Relaxed structures: Ti3Sb

In Ti3Sb, every Ti atom was replaced by Zr, Hf or Ta. Each began in the structure of Ti3Sb, and the atoms and the lattice relaxed within its symmetry.

Ti3Sb (Pm-3m), relaxed in BEEF-vdW (VASP):
{"group": "Pm-3m", "cell": {"a": 4.149}, "sites": [["Sb", "1a", 0, 0, 0], ["Ti", "3c", 0, 0.5, 0.5]]}

Ti3Sb (Pm-3m), relaxed in rev-vdW-DF2 (Quantum ESPRESSO):
{"group": "Pm-3m", "cell": {"a": 4.126}, "sites": [["Sb", "1a", 0, 0, 0], ["Ti", "3c", 0, 0.5, 0.5]]}

Ti3Sb (Pm-3m), relaxed in rSCAN (VASP):
{"group": "Pm-3m", "cell": {"a": 4.138}, "sites": [["Sb", "1a", 0, 0, 0], ["Ti", "3c", 0, 0.5, 0.5]]}

Ti3Sb (Pm-3m), relaxed in LDA (SIESTA):
{"group": "Pm-3m", "cell": {"a": 4.072}, "sites": [["Sb", "1a", 0, 0, 0], ["Ti", "3c", 0, 0.5, 0.5]]}

Zr3Sb (Pm-3m), relaxed in r2SCAN (our DFT code):
{"group": "Pm-3m", "cell": {"a": 4.453}, "sites": [["Sb", "1a", 0, 0, 0], ["Zr", "3c", 0, 0.5, 0.5]]}

Zr3Sb (Pm-3m), relaxed in PBEsol (our DFT code):
{"group": "Pm-3m", "cell": {"a": 4.4}, "sites": [["Sb", "1a", 0, 0, 0], ["Zr", "3c", 0, 0.5, 0.5]]}

Zr3Sb (Pm-3m), relaxed in BEEF-vdW (VASP):
{"group": "Pm-3m", "cell": {"a": 4.463}, "sites": [["Sb", "1a", 0, 0, 0], ["Zr", "3c", 0, 0.5, 0.5]]}

Zr3Sb (Pm-3m), relaxed in rev-vdW-DF2 (Quantum ESPRESSO):
{"group": "Pm-3m", "cell": {"a": 4.429}, "sites": [["Sb", "1a", 0, 0, 0], ["Zr", "3c", 0, 0.5, 0.5]]}

Zr3Sb (Pm-3m), relaxed in rSCAN (VASP):
{"group": "Pm-3m", "cell": {"a": 4.449}, "sites": [["Sb", "1a", 0, 0, 0], ["Zr", "3c", 0, 0.5, 0.5]]}

Zr3Sb (Pm-3m), relaxed in LDA (SIESTA):
{"group": "Pm-3m", "cell": {"a": 4.38}, "sites": [["Sb", "1a", 0, 0, 0], ["Zr", "3c", 0, 0.5, 0.5]]}

Hf3Sb (Pm-3m), unstable to distortion according to a learned potential, relaxed in PBEsol (our DFT code):
{"group": "Pm-3m", "cell": {"a": 4.364}, "sites": [["Hf", "3c", 0, 0.5, 0.5], ["Sb", "1a", 0, 0, 0]]}

Hf3Sb (Pm-3m), unstable to distortion according to a learned potential, relaxed in BEEF-vdW (VASP):
{"group": "Pm-3m", "cell": {"a": 4.422}, "sites": [["Hf", "3c", 0, 0.5, 0.5], ["Sb", "1a", 0, 0, 0]]}

Hf3Sb (Pm-3m), unstable to distortion according to a learned potential, relaxed in rev-vdW-DF2 (Quantum ESPRESSO):
{"group": "Pm-3m", "cell": {"a": 4.383}, "sites": [["Hf", "3c", 0, 0.5, 0.5], ["Sb", "1a", 0, 0, 0]]}

Hf3Sb (Pm-3m), unstable to distortion according to a learned potential, relaxed in rSCAN (VASP):
{"group": "Pm-3m", "cell": {"a": 4.396}, "sites": [["Hf", "3c", 0, 0.5, 0.5], ["Sb", "1a", 0, 0, 0]]}

Hf3Sb (Pm-3m), unstable to distortion according to a learned potential, relaxed in LDA (SIESTA):
{"group": "Pm-3m", "cell": {"a": 4.325}, "sites": [["Hf", "3c", 0, 0.5, 0.5], ["Sb", "1a", 0, 0, 0]]}

Ta3Sb (Pm-3m), unstable to distortion according to a learned potential, relaxed in r2SCAN (our DFT code):
{"group": "Pm-3m", "cell": {"a": 4.194}, "sites": [["Sb", "1a", 0, 0, 0], ["Ta", "3c", 0, 0.5, 0.5]]}

Ta3Sb (Pm-3m), unstable to distortion according to a learned potential, relaxed in PBEsol (our DFT code):
{"group": "Pm-3m", "cell": {"a": 4.168}, "sites": [["Sb", "1a", 0, 0, 0], ["Ta", "3c", 0, 0.5, 0.5]]}

Ta3Sb (Pm-3m), unstable to distortion according to a learned potential, relaxed in BEEF-vdW (VASP):
{"group": "Pm-3m", "cell": {"a": 4.218}, "sites": [["Sb", "1a", 0, 0, 0], ["Ta", "3c", 0, 0.5, 0.5]]}

Ta3Sb (Pm-3m), unstable to distortion according to a learned potential, relaxed in rev-vdW-DF2 (Quantum ESPRESSO):
{"group": "Pm-3m", "cell": {"a": 4.189}, "sites": [["Sb", "1a", 0, 0, 0], ["Ta", "3c", 0, 0.5, 0.5]]}

Ta3Sb (Pm-3m), unstable to distortion according to a learned potential, relaxed in rSCAN (VASP):
{"group": "Pm-3m", "cell": {"a": 4.196}, "sites": [["Sb", "1a", 0, 0, 0], ["Ta", "3c", 0, 0.5, 0.5]]}

Ta3Sb (Pm-3m), unstable to distortion according to a learned potential, relaxed in LDA (SIESTA):
{"group": "Pm-3m", "cell": {"a": 4.148}, "sites": [["Sb", "1a", 0, 0, 0], ["Ta", "3c", 0, 0.5, 0.5]]}

Zr3Sb (Pm-3m), held on the lattice of Ti3Sb, relaxed in r2SCAN (our DFT code):
{"group": "Pm-3m", "cell": {"a": 4.141}, "sites": [["Sb", "1a", 0, 0, 0], ["Zr", "3c", 0, 0.5, 0.5]]}

Zr3Sb (Pm-3m), held on the lattice of Ti3Sb, relaxed in PBEsol (our DFT code):
{"group": "Pm-3m", "cell": {"a": 4.1}, "sites": [["Sb", "1a", 0, 0, 0], ["Zr", "3c", 0, 0.5, 0.5]]}

Zr3Sb (Pm-3m), held on the lattice of Ti3Sb, relaxed in BEEF-vdW (VASP):
{"group": "Pm-3m", "cell": {"a": 4.149}, "sites": [["Sb", "1a", 0, 0, 0], ["Zr", "3c", 0, 0.5, 0.5]]}

Zr3Sb (Pm-3m), held on the lattice of Ti3Sb, relaxed in rev-vdW-DF2 (Quantum ESPRESSO):
{"group": "Pm-3m", "cell": {"a": 4.126}, "sites": [["Sb", "1a", 0, 0, 0], ["Zr", "3c", 0, 0.5, 0.5]]}

Zr3Sb (Pm-3m), held on the lattice of Ti3Sb, relaxed in rSCAN (VASP):
{"group": "Pm-3m", "cell": {"a": 4.138}, "sites": [["Sb", "1a", 0, 0, 0], ["Zr", "3c", 0, 0.5, 0.5]]}

Zr3Sb (Pm-3m), held on the lattice of Ti3Sb, relaxed in LDA (SIESTA):
{"group": "Pm-3m", "cell": {"a": 4.071}, "sites": [["Sb", "1a", 0, 0, 0], ["Zr", "3c", 0, 0.5, 0.5]]}
